Relaxed structures: V2O3

The amount of Mg in V2O3 was varied, by putting it in place of one V atom in cells of 40 and 10 atoms. In each cell the atoms and the lattice relaxed.

V2O3 (R-3c), spin-polarized, relaxed in r2SCAN+D3(BJ)-ATM:
{"group": "R-3c", "cell": {"a": 4.961, "c": 13.99}, "sites": [["O", "18e", 0, 0.3119, 0.75], ["V", "12c", 0, 0, 0.1527]]}

Mg substituting for V in V2O3 (R-3c), 6.25% Mg, spin-polarized, relaxed in r2SCAN:
{"group": "R3", "cell": {"a": 9.941, "c": 13.97}, "sites": [["Mg", "3a", 0, 0, 0.6428], ["O", "9b", 0.0016, 0.6558, 0.2495], ["O", "9b", 0.0021, 0.8426, 0.7506], ["O", "9b", 0.0022, 0.3438, 0.748], ["O", "9b", 0.0108, 0.8329, 0.0852], ["O", "9b", 0.0164, 0.1884, 0.5813], ["O", "9b", 0.1568, 0.0019, 0.2527], ["O", "9b", 0.1657, 0.6781, 0.0861], ["O", "9b", 0.1682, 0.4952, 0.583], ["V", "3a", 0, 0, 0.1554], ["V", "3a", 0, 0, 0.3508], ["V", "3a", 0, 0, 0.8429], ["V", "9b", 0.0013, 0.4953, 0.8487], ["V", "9b", 0.0018, 0.5041, 0.6534], ["V", "9b", 0.1662, 0.8301, 0.6798], ["V", "9b", 0.1684, 0.3413, 0.4845]]}

Mg substituting for V in V2O3 (R-3c), 6.25% Mg, spin-polarized, relaxed in PBEsol (doubtful):
{"group": "R3", "cell": {"a": 9.612, "c": 14.114}, "sites": [["Mg", "3a", 0, 0, 0.3965], ["O", "9b", 0.0006, 0.3381, 0.5006], ["O", "9b", 0.0041, 0.67, 0.3337], ["O", "9b", 0.005, 0.8357, 0.8349], ["O", "9b", 0.0087, 0.8416, 0.4987], ["O", "9b", 0.011, 0.1862, 0.3321], ["O", "9b", 0.1628, 0.0006, 0.002], ["O", "9b", 0.1651, 0.671, 0.8346], ["O", "9b", 0.1667, 0.0022, 0.6656], ["V", "3a", 0, 0, 0.0926], ["V", "3a", 0, 0, 0.5869], ["V", "3a", 0, 0, 0.9128], ["V", "9b", 0.0003, 0.4989, 0.5923], ["V", "9b", 0.0013, 0.5006, 0.4109], ["V", "9b", 0.1688, 0.8277, 0.2413], ["V", "9b", 0.1702, 0.3421, 0.4238]]}

Mg substituting for V in V2O3 (R-3c), 6.25% Mg, spin-polarized, relaxed in r2SCAN+D3(BJ)-ATM:
{"group": "R3", "cell": {"a": 9.919, "c": 13.942}, "sites": [["Mg", "3a", 0, 0, 0.3928], ["O", "9b", 0.0015, 0.656, 0.9994], ["O", "9b", 0.0022, 0.8426, 0.5004], ["O", "9b", 0.0022, 0.3438, 0.498], ["O", "9b", 0.0106, 0.833, 0.8352], ["O", "9b", 0.0163, 0.1882, 0.3313], ["O", "9b", 0.1569, 0.0018, 0.0029], ["O", "9b", 0.1656, 0.6779, 0.8362], ["O", "9b", 0.1682, 0.4953, 0.333], ["V", "3a", 0, 0, 0.1009], ["V", "3a", 0, 0, 0.5926], ["V", "3a", 0, 0, 0.9056], ["V", "9b", 0.0012, 0.4953, 0.5987], ["V", "9b", 0.0019, 0.5042, 0.4035], ["V", "9b", 0.1663, 0.83, 0.4296], ["V", "9b", 0.1683, 0.3413, 0.2345]]}

Mg substituting for V in V2O3 (R-3c), 6.25% Mg, spin-polarized, relaxed in HSE06:
{"group": "R3", "cell": {"a": 10.037, "c": 13.816}, "sites": [["Mg", "3a", 0, 0, 0.6431], ["O", "9b", 0.0014, 0.8449, 0.7537], ["O", "9b", 0.0026, 0.6539, 0.2511], ["O", "9b", 0.0134, 0.832, 0.0833], ["O", "9b", 0.0144, 0.3345, 0.0824], ["O", "9b", 0.02, 0.1898, 0.5823], ["O", "9b", 0.1523, 0.0006, 0.2492], ["O", "9b", 0.1674, 0.682, 0.0836], ["O", "9b", 0.1675, 0.4903, 0.5838], ["V", "3a", 0, 0, 0.1484], ["V", "3a", 0, 0, 0.351], ["V", "3a", 0, 0, 0.8469], ["V", "9b", 0.0002, 0.4994, 0.3507], ["V", "9b", 0.0005, 0.5016, 0.6491], ["V", "9b", 0.1645, 0.3343, 0.1848], ["V", "9b", 0.168, 0.8312, 0.483]]}

Mg substituting for V in V2O3 (R-3c), 6.25% Mg, spin-polarized, relaxed in HSEsol:
{"group": "R3", "cell": {"a": 9.945, "c": 13.732}, "sites": [["Mg", "3a", 0, 0, 0.6435], ["O", "9b", 0.0017, 0.8449, 0.7538], ["O", "9b", 0.0027, 0.6539, 0.2512], ["O", "9b", 0.0124, 0.8315, 0.0835], ["O", "9b", 0.0146, 0.3351, 0.0823], ["O", "9b", 0.0201, 0.1901, 0.5825], ["O", "9b", 0.1523, 0.0003, 0.249], ["O", "9b", 0.1674, 0.4911, 0.5838], ["O", "9b", 0.1675, 0.6824, 0.0836], ["V", "3a", 0, 0, 0.1489], ["V", "3a", 0, 0, 0.3505], ["V", "3a", 0, 0, 0.8462], ["V", "9b", 0.0008, 0.502, 0.6496], ["V", "9b", 0.1643, 0.3339, 0.1843], ["V", "9b", 0.1657, 0.3337, 0.6835], ["V", "9b", 0.1682, 0.8308, 0.4834]]}

Mg substituting for V in V2O3 (R-3c), 25% Mg, spin-polarized, relaxed in r2SCAN:
10
Lattice="-4.3109 2.4892 -0.0693 4.3109 2.4892 0.0693 2.9478 0 -4.5491" pbc="T T T"
V 3.663 3.734 -4.307
O 0.865 2.063 -3.472
O 2.176 4.648 -3.451
O 3.593 2.001 -3.428
V 0.759 3.734 -2.504
Mg 2.187 1.245 -1.952
O -0.521 2.912 -1.158
O 0.654 0.256 -1.139
O 2.078 3.055 -1.116
V -0.715 1.245 -0.219

Mg substituting for V in V2O3 (R-3c), 25% Mg, spin-polarized, relaxed in PBEsol:
10
Lattice="-4.2861 2.4749 -0.0689 4.2861 2.4749 0.0689 2.9312 0 -4.546" pbc="T T T"
V 3.642 3.712 -4.316
O 0.851 2.065 -3.478
O 2.157 4.606 -3.457
O 3.59 1.992 -3.434
V 0.755 3.712 -2.488
Mg 2.175 1.237 -1.947
O -0.51 2.884 -1.158
O 0.637 0.253 -1.14
O 2.072 3.05 -1.117
V -0.711 1.237 -0.195

Mg substituting for V in V2O3 (R-3c), 25% Mg, spin-polarized, relaxed in r2SCAN+D3(BJ)-ATM:
10
Lattice="-4.3014 2.4838 -0.0692 4.3014 2.4838 0.0692 2.9413 0 -4.5395" pbc="T T T"
V 3.655 3.726 -4.298
O 0.864 2.058 -3.463
O 3.585 1.997 -3.42
O 2.171 4.638 -3.442
V 0.757 3.726 -2.497
Mg 2.183 1.242 -1.95
O -0.522 2.906 -1.156
O 0.654 0.257 -1.137
O 2.074 3.047 -1.114
V -0.714 1.242 -0.218
